Relaxed structures: Sc6Ga2N

Biaxial strain was applied to Sc6Ga2N in the (001) plane. Positive strain is tensile. Indices refer to the conventional cell of the ordered crystal (Fm-3m). The atoms and the rest of the lattice relaxed, so that the only stress is the imposed one.

Sc6Ga2N (Fm-3m), -0.5% biaxial strain in the (001) plane, relaxed in r2SCAN:
{"group": "I4/mmm", "cell": {"a": 6.174, "c": 8.813}, "sites": [["Ga", "4d", 0, 0.5, 0.25], ["N", "2a", 0, 0, 0], ["Sc", "4e", 0, 0, 0.2452], ["Sc", "8h", 0.2469, 0.2469, 0]]}

Sc6Ga2N (Fm-3m), -0.5% biaxial strain in the (001) plane, relaxed in PBEsol:
{"group": "I4/mmm", "cell": {"a": 6.113, "c": 8.72}, "sites": [["Ga", "4d", 0, 0.5, 0.25], ["N", "2a", 0, 0, 0], ["Sc", "4e", 0, 0, 0.2455], ["Sc", "8h", 0.2468, 0.2468, 0]]}

Sc6Ga2N (Fm-3m), +0.5% biaxial strain in the (001) plane, relaxed in r2SCAN:
{"group": "I4/mmm", "cell": {"a": 6.236, "c": 8.737}, "sites": [["Ga", "4d", 0, 0.5, 0.25], ["N", "2a", 0, 0, 0], ["Sc", "4e", 0, 0, 0.2471], ["Sc", "8h", 0.2454, 0.2454, 0]]}

Sc6Ga2N (Fm-3m), +0.5% biaxial strain in the (001) plane, relaxed in PBEsol:
{"group": "I4/mmm", "cell": {"a": 6.175, "c": 8.658}, "sites": [["Ga", "4d", 0, 0.5, 0.25], ["N", "2a", 0, 0, 0], ["Sc", "4e", 0, 0, 0.2469], ["Sc", "8h", 0.2456, 0.2456, 0]]}

Sc6Ga2N (Fm-3m), +1% biaxial strain in the (001) plane, relaxed in r2SCAN:
{"group": "I4/mmm", "cell": {"a": 6.267, "c": 8.701}, "sites": [["Ga", "4d", 0, 0.5, 0.25], ["N", "2a", 0, 0, 0], ["Sc", "4e", 0, 0, 0.248], ["Sc", "8h", 0.2448, 0.2448, 0]]}

Sc6Ga2N (Fm-3m), +1% biaxial strain in the (001) plane, relaxed in PBEsol:
{"group": "I4/mmm", "cell": {"a": 6.205, "c": 8.627}, "sites": [["Ga", "4d", 0, 0.5, 0.25], ["N", "2a", 0, 0, 0], ["Sc", "4e", 0, 0, 0.2477], ["Sc", "8h", 0.2449, 0.2449, 0]]}

Sc6Ga2N (Fm-3m), +1% biaxial strain in the (001) plane, other dimensions held, relaxed in r2SCAN:
{"group": "I4/mmm", "cell": {"a": 6.267, "c": 8.775}, "sites": [["Ga", "4d", 0, 0.5, 0.25], ["N", "2a", 0, 0, 0], ["Sc", "4e", 0, 0, 0.2468], ["Sc", "8h", 0.245, 0.245, 0]]}

Sc6Ga2N (Fm-3m), +1% biaxial strain in the (001) plane, other dimensions held, relaxed in PBEsol:
{"group": "I4/mmm", "cell": {"a": 6.205, "c": 8.689}, "sites": [["Ga", "4d", 0, 0.5, 0.25], ["N", "2a", 0, 0, 0], ["Sc", "4e", 0, 0, 0.2467], ["Sc", "8h", 0.2451, 0.2451, 0]]}
